Relaxed structures: TaWS3Se

In TaWS3Se, one Se atom in 6 (next to 3 W) was replaced by P, Te or Bi. All runs used one cell of 36 atoms, in which the atoms and the lattice relaxed.

TaWS3Se (P3m1), relaxed in r2SCAN+D3(BJ) (VASP):
{"group": "P3m1", "cell": {"a": 3.277, "c": 24.873}, "sites": [["S", "1b", "1/3", "2/3", 0.0611], ["S", "1b", "1/3", "2/3", 0.1869], ["S", "1b", "1/3", "2/3", 0.5614], ["S", "1b", "1/3", "2/3", 0.684], ["S", "1c", "2/3", "1/3", 0.4392], ["S", "1c", "2/3", "1/3", 0.9418], ["Se", "1c", "2/3", "1/3", 0.3108], ["Se", "1c", "2/3", "1/3", 0.8099], ["Ta", "1b", "1/3", "2/3", 0.88], ["Ta", "1c", "2/3", "1/3", 0.1238], ["W", "1b", "1/3", "2/3", 0.3786], ["W", "1c", "2/3", "1/3", 0.6226]]}

TaWS3Se (P3m1), relaxed in rev-vdW-DF2 (VASP):
{"group": "P3m1", "cell": {"a": 3.276, "c": 24.872}, "sites": [["S", "1b", "1/3", "2/3", 0.3156], ["S", "1b", "1/3", "2/3", 0.4394], ["S", "1b", "1/3", "2/3", 0.8122], ["S", "1b", "1/3", "2/3", 0.9394], ["S", "1c", "2/3", "1/3", 0.0574], ["S", "1c", "2/3", "1/3", 0.5602], ["Se", "1c", "2/3", "1/3", 0.1909], ["Se", "1c", "2/3", "1/3", 0.6901], ["Ta", "1b", "1/3", "2/3", 0.1199], ["Ta", "1c", "2/3", "1/3", 0.876], ["W", "1b", "1/3", "2/3", 0.6214], ["W", "1c", "2/3", "1/3", 0.3775]]}

P substituting for Se (next to 3 W) in TaWS3Se (P3m1), 1 in 6, relaxed in r2SCAN+D3(BJ) (VASP):
{"group": "P31m", "cell": {"a": 5.679, "c": 24.778}, "sites": [["P", "1a", 0, 0, 0.3151], ["S", "1a", 0, 0, 0.4395], ["S", "1a", 0, 0, 0.9423], ["S", "2b", "1/3", "2/3", 0.4371], ["S", "2b", "1/3", "2/3", 0.9423], ["S", "3c", 0, 0.3327, 0.1884], ["S", "3c", 0, 0.3333, 0.6833], ["S", "3c", 0, 0.3335, 0.5602], ["S", "3c", 0, 0.3337, 0.0622], ["Se", "1a", 0, 0, 0.8099], ["Se", "2b", "1/3", "2/3", 0.3096], ["Se", "2b", "1/3", "2/3", 0.8099], ["Ta", "1a", 0, 0, 0.1249], ["Ta", "2b", "1/3", "2/3", 0.1254], ["Ta", "3c", 0, 0.3333, 0.8803], ["W", "1a", 0, 0, 0.6217], ["W", "2b", "1/3", "2/3", 0.6218], ["W", "3c", 0, 0.3272, 0.3771]]}

P substituting for Se (next to 3 W) in TaWS3Se (P3m1), 1 in 6, relaxed in rev-vdW-DF2 (VASP):
{"group": "P31m", "cell": {"a": 5.676, "c": 24.767}, "sites": [["P", "1a", 0, 0, 0.3138], ["S", "1a", 0, 0, 0.44], ["S", "1a", 0, 0, 0.9432], ["S", "2b", "1/3", "2/3", 0.4379], ["S", "2b", "1/3", "2/3", 0.9431], ["S", "3c", 0, 0.3325, 0.1895], ["S", "3c", 0, 0.3333, 0.6838], ["S", "3c", 0, 0.3335, 0.5594], ["S", "3c", 0, 0.3339, 0.0617], ["Se", "1a", 0, 0, 0.809], ["Se", "2b", "1/3", "2/3", 0.3085], ["Se", "2b", "1/3", "2/3", 0.809], ["Ta", "1a", 0, 0, 0.1252], ["Ta", "2b", "1/3", "2/3", 0.1257], ["Ta", "3c", 0, 0.3333, 0.8803], ["W", "1a", 0, 0, 0.6216], ["W", "2b", "1/3", "2/3", 0.6216], ["W", "3c", 0, 0.3279, 0.3771]]}

Te substituting for Se (next to 3 W) in TaWS3Se (P3m1), 1 in 6, relaxed in r2SCAN+D3(BJ) (VASP):
{"group": "P31m", "cell": {"a": 5.691, "c": 24.979}, "sites": [["S", "1a", 0, 0, 0.4403], ["S", "1a", 0, 0, 0.9408], ["S", "2b", "1/3", "2/3", 0.4419], ["S", "2b", "1/3", "2/3", 0.9409], ["S", "3c", 0, 0.3331, 0.0596], ["S", "3c", 0, 0.3332, 0.5625], ["S", "3c", 0, 0.3334, 0.6843], ["S", "3c", 0, 0.334, 0.1846], ["Se", "1a", 0, 0, 0.8098], ["Se", "2b", "1/3", "2/3", 0.314], ["Se", "2b", "1/3", "2/3", 0.8098], ["Ta", "1a", 0, 0, 0.122], ["Ta", "2b", "1/3", "2/3", 0.1218], ["Ta", "3c", 0, 0.3333, 0.8795], ["Te", "1a", 0, 0, 0.3047], ["W", "1a", 0, 0, 0.6233], ["W", "2b", "1/3", "2/3", 0.6233], ["W", "3c", 0, 0.3368, 0.3815]]}

Te substituting for Se (next to 3 W) in TaWS3Se (P3m1), 1 in 6, relaxed in rev-vdW-DF2 (VASP):
{"group": "P31m", "cell": {"a": 5.69, "c": 24.965}, "sites": [["S", "1a", 0, 0, 0.441], ["S", "1a", 0, 0, 0.9417], ["S", "2b", "1/3", "2/3", 0.4425], ["S", "2b", "1/3", "2/3", 0.9417], ["S", "3c", 0, 0.3331, 0.0591], ["S", "3c", 0, 0.3332, 0.5617], ["S", "3c", 0, 0.3334, 0.6849], ["S", "3c", 0, 0.3341, 0.1856], ["Se", "1a", 0, 0, 0.8089], ["Se", "2b", "1/3", "2/3", 0.3129], ["Se", "2b", "1/3", "2/3", 0.8089], ["Ta", "1a", 0, 0, 0.1223], ["Ta", "2b", "1/3", "2/3", 0.1221], ["Ta", "3c", 0, 0.3333, 0.8796], ["Te", "1a", 0, 0, 0.3036], ["W", "1a", 0, 0, 0.6232], ["W", "2b", "1/3", "2/3", 0.6232], ["W", "3c", 0, 0.3366, 0.3814]]}

Bi substituting for Se (next to 3 W) in TaWS3Se (P3m1), 1 in 6, relaxed in r2SCAN+D3(BJ) (VASP):
{"group": "P31m", "cell": {"a": 5.681, "c": 25.063}, "sites": [["Bi", "1a", 0, 0, 0.2959], ["S", "1a", 0, 0, 0.4417], ["S", "1a", 0, 0, 0.9403], ["S", "2b", "1/3", "2/3", 0.4436], ["S", "2b", "1/3", "2/3", 0.9403], ["S", "3c", 0, 0.3331, 0.5629], ["S", "3c", 0, 0.3333, 0.059], ["S", "3c", 0, 0.3334, 0.6844], ["S", "3c", 0, 0.3339, 0.1838], ["Se", "1a", 0, 0, 0.8095], ["Se", "2b", "1/3", "2/3", 0.3161], ["Se", "2b", "1/3", "2/3", 0.8095], ["Ta", "1a", 0, 0, 0.121], ["Ta", "2b", "1/3", "2/3", 0.1213], ["Ta", "3c", 0, 0.3333, 0.879], ["W", "1a", 0, 0, 0.6236], ["W", "2b", "1/3", "2/3", 0.6235], ["W", "3c", 0, 0.3348, 0.384]]}

Bi substituting for Se (next to 3 W) in TaWS3Se (P3m1), 1 in 6, relaxed in rev-vdW-DF2 (VASP):
{"group": "P31m", "cell": {"a": 5.674, "c": 25.086}, "sites": [["Bi", "1a", 0, 0, 0.2932], ["S", "1a", 0, 0, 0.4428], ["S", "1a", 0, 0, 0.9412], ["S", "2b", "1/3", "2/3", 0.444], ["S", "2b", "1/3", "2/3", 0.9412], ["S", "3c", 0, 0.3332, 0.5626], ["S", "3c", 0, 0.3334, 0.0584], ["S", "3c", 0, 0.3334, 0.6854], ["S", "3c", 0, 0.3341, 0.1845], ["Se", "1a", 0, 0, 0.8088], ["Se", "2b", "1/3", "2/3", 0.3148], ["Se", "2b", "1/3", "2/3", 0.8088], ["Ta", "1a", 0, 0, 0.1211], ["Ta", "2b", "1/3", "2/3", 0.1213], ["Ta", "3c", 0, 0.3334, 0.8792], ["W", "1a", 0, 0, 0.6239], ["W", "2b", "1/3", "2/3", 0.6239], ["W", "3c", 0, 0.3334, 0.3837]]}
